Relaxed structures: Sc2MoGa5

Films of Sc2MoGa5 with (100) faces were cut to different thicknesses. Each has the bulk's composition, and bare surfaces. The in-plane lattice was held at the bulk's, and all atoms relaxed.

The (100) surface of Sc2MoGa5 (I4mm), 6.1 Å film, relaxed in r2SCAN:
16
Lattice="6.1847 0 0 0 6.9445 0 0 0 18.6648" pbc="T T F"
Ga 1.874 1.903 6.636
Ga 4.31 1.903 6.636
Ga 3.092 6.473 7.292
Sc 0 0.03 7.671
Sc 0 3.43 7.831
Mo 3.092 3.941 7.985
Ga 1.765 1.791 9.236
Ga 4.42 1.791 9.236
Ga 1.328 5.263 9.429
Ga 4.857 5.263 9.429
Mo 0 0.468 10.68
Sc 3.092 6.902 10.834
Sc 3.092 3.502 10.994
Ga 0 3.001 11.373
Ga 1.218 5.375 12.028
Ga 4.967 5.375 12.028

The (100) surface of Sc2MoGa5 (I4mm), 6.1 Å film, relaxed in PBEsol:
16
Lattice="6.1375 0 0 0 6.9065 0 0 0 18.6648" pbc="T T F"
Ga 1.843 1.889 6.631
Ga 4.294 1.889 6.631
Ga 3.069 6.429 7.32
Sc 0 0.019 7.681
Sc 0 3.45 7.82
Mo 3.069 3.895 7.997
Ga 1.732 1.787 9.225
Ga 4.405 1.787 9.225
Ga 1.337 5.241 9.44
Ga 4.801 5.241 9.44
Mo 0 0.441 10.668
Sc 3.069 6.903 10.844
Sc 3.069 3.472 10.983
Ga 0 2.976 11.345
Ga 1.226 5.342 12.034
Ga 4.912 5.342 12.034

The (100) surface of Sc2MoGa5 (I4mm), 9.2 Å film, relaxed in r2SCAN:
24
Lattice="6.1847 0 0 0 6.9445 0 0 0 21.7336" pbc="T T F"
Ga 1.851 1.973 6.57
Ga 4.333 1.973 6.57
Ga 3.092 6.526 7.218
Sc 0 6.921 7.628
Mo 3.092 4.01 7.949
Sc 0 3.406 7.952
Ga 1.826 1.644 9.116
Ga 4.359 1.644 9.116
Ga 1.303 5.302 9.502
Ga 4.881 5.302 9.502
Mo 0 0.571 10.867
Ga 0 3.204 10.867
Sc 3.092 3.501 10.867
Sc 3.092 6.885 10.867
Ga 1.303 5.302 12.231
Ga 4.881 5.302 12.231
Ga 1.826 1.644 12.617
Ga 4.359 1.644 12.617
Sc 0 3.406 13.781
Mo 3.092 4.01 13.785
Sc 0 6.921 14.105
Ga 3.092 6.526 14.516
Ga 1.851 1.973 15.164
Ga 4.333 1.973 15.164

The (100) surface of Sc2MoGa5 (I4mm), 9.2 Å film, relaxed in PBEsol:
24
Lattice="6.1375 0 0 0 6.9065 0 0 0 21.7336" pbc="T T F"
Ga 1.825 1.956 6.583
Ga 4.313 1.956 6.583
Ga 3.069 6.48 7.275
Sc 0 6.877 7.638
Sc 0 3.409 7.96
Mo 3.069 3.965 7.975
Ga 1.794 1.643 9.129
Ga 4.343 1.643 9.129
Ga 1.305 5.283 9.506
Ga 4.833 5.283 9.506
Mo 0 0.548 10.867
Ga 0 3.184 10.867
Sc 3.069 3.48 10.867
Sc 3.069 6.861 10.867
Ga 1.305 5.283 12.228
Ga 4.833 5.283 12.228
Ga 1.794 1.643 12.605
Ga 4.343 1.643 12.605
Sc 0 3.409 13.774
Mo 3.069 3.965 13.759
Sc 0 6.877 14.095
Ga 3.069 6.48 14.459
Ga 1.825 1.956 15.15
Ga 4.313 1.956 15.15

The (100) surface of Sc2MoGa5 (I4mm), 12.3 Å film, relaxed in r2SCAN:
32
Lattice="6.1847 0 0 0 6.9445 0 0 0 24.8024" pbc="T T F"
Ga 1.844 1.974 6.542
Ga 4.341 1.974 6.542
Ga 3.092 6.524 7.182
Sc 0 6.908 7.597
Mo 3.092 4.007 7.917
Sc 0 3.392 7.966
Ga 1.832 1.601 9.082
Ga 4.353 1.601 9.082
Ga 1.327 5.33 9.481
Ga 4.857 5.33 9.481
Ga 0 3.219 10.84
Sc 3.092 3.48 10.77
Mo 0 0.618 10.862
Sc 3.092 6.926 10.946
Ga 1.283 5.236 12.138
Ga 4.902 5.236 12.138
Ga 1.809 1.764 12.665
Ga 4.375 1.764 12.665
Sc 0 3.454 13.856
Mo 3.092 4.091 13.941
Sc 0 0.008 14.032
Ga 3.092 6.692 13.963
Ga 1.765 1.858 15.321
Ga 4.42 1.858 15.321
Ga 1.26 5.073 15.72
Ga 4.924 5.073 15.72
Sc 3.092 6.865 16.836
Mo 0 0.535 16.886
Sc 3.092 3.435 17.205
Ga 0 3.052 17.621
Ga 1.248 5.446 18.26
Ga 4.936 5.446 18.26

The (100) surface of Sc2MoGa5 (I4mm), 12.3 Å film, relaxed in PBEsol:
32
Lattice="6.1375 0 0 0 6.9065 0 0 0 24.8024" pbc="T T F"
Ga 1.817 1.962 6.569
Ga 4.321 1.962 6.569
Ga 3.069 6.48 7.246
Sc 0 6.861 7.608
Sc 0 3.389 7.996
Mo 3.069 3.965 7.951
Ga 1.804 1.591 9.106
Ga 4.334 1.591 9.106
Ga 1.328 5.317 9.493
Ga 4.81 5.317 9.493
Ga 0 3.2 10.847
Sc 3.069 3.457 10.78
Mo 0 0.597 10.877
Sc 3.069 6.899 10.961
Ga 1.286 5.211 12.147
Ga 4.852 5.211 12.147
Ga 1.783 1.757 12.655
Ga 4.354 1.757 12.655
Sc 0 3.445 13.842
Mo 3.069 4.05 13.925
Sc 0 0.004 14.022
Ga 3.069 6.653 13.956
Ga 1.741 1.863 15.309
Ga 4.397 1.863 15.309
Ga 1.265 5.045 15.696
Ga 4.872 5.045 15.696
Sc 3.069 6.842 16.807
Mo 0 0.512 16.851
Sc 3.069 3.408 17.195
Ga 0 3.027 17.557
Ga 1.252 5.415 18.233
Ga 4.886 5.415 18.233

The (100) surface of Sc2MoGa5 (I4mm), 15.3 Å film, relaxed in r2SCAN:
40
Lattice="6.1847 0 0 0 6.9445 0 0 0 27.8713" pbc="T T F"
Ga 1.845 1.964 6.543
Ga 4.34 1.964 6.543
Ga 3.092 6.505 7.148
Sc 0 6.903 7.582
Mo 3.092 3.998 7.902
Sc 0 3.383 7.964
Ga 1.832 1.587 9.082
Ga 4.353 1.587 9.082
Ga 1.333 5.337 9.466
Ga 4.851 5.337 9.466
Sc 3.092 3.484 10.738
Ga 0 3.209 10.838
Mo 0 0.604 10.855
Sc 3.092 6.916 10.962
Ga 1.283 5.213 12.121
Ga 4.901 5.213 12.121
Ga 1.792 1.801 12.637
Ga 4.392 1.801 12.637
Sc 0 0.003 13.936
Sc 0 3.495 13.936
Mo 3.092 4.142 13.936
Ga 3.092 6.722 13.936
Ga 1.792 1.801 15.234
Ga 4.392 1.801 15.234
Ga 1.283 5.213 15.75
Ga 4.901 5.213 15.75
Sc 3.092 6.916 16.909
Mo 0 0.604 17.016
Ga 0 3.209 17.033
Sc 3.092 3.484 17.134
Ga 1.333 5.337 18.406
Ga 4.851 5.337 18.406
Ga 1.832 1.587 18.79
Ga 4.353 1.587 18.79
Sc 0 3.383 19.907
Mo 3.092 3.998 19.969
Sc 0 6.903 20.29
Ga 3.092 6.505 20.723
Ga 1.845 1.964 21.328
Ga 4.34 1.964 21.328

The (100) surface of Sc2MoGa5 (I4mm), 15.3 Å film, relaxed in PBEsol:
40
Lattice="6.1375 0 0 0 6.9065 0 0 0 27.8713" pbc="T T F"
Ga 1.817 1.952 6.581
Ga 4.32 1.952 6.581
Ga 3.069 6.459 7.219
Sc 0 6.857 7.612
Mo 3.069 3.956 7.949
Sc 0 3.379 8.005
Ga 1.805 1.581 9.119
Ga 4.332 1.581 9.119
Ga 1.335 5.321 9.491
Ga 4.803 5.321 9.491
Sc 3.069 3.464 10.766
Mo 0 0.582 10.871
Ga 0 3.189 10.855
Sc 3.069 6.887 10.988
Ga 1.284 5.188 12.144
Ga 4.854 5.188 12.144
Ga 1.767 1.797 12.638
Ga 4.371 1.797 12.638
Sc 0 0.004 13.936
Sc 0 3.48 13.936
Mo 3.069 4.097 13.936
Ga 3.069 6.68 13.936
Ga 1.767 1.797 15.234
Ga 4.371 1.797 15.234
Ga 1.284 5.188 15.727
Ga 4.854 5.188 15.727
Sc 3.069 6.887 16.883
Mo 0 0.582 17
Ga 0 3.189 17.016
Sc 3.069 3.464 17.105
Ga 1.335 5.321 18.38
Ga 4.803 5.321 18.38
Ga 1.805 1.581 18.752
Ga 4.332 1.581 18.752
Sc 0 3.379 19.866
Mo 3.069 3.956 19.922
Sc 0 6.857 20.26
Ga 3.069 6.459 20.652
Ga 1.817 1.952 21.29
Ga 4.32 1.952 21.29
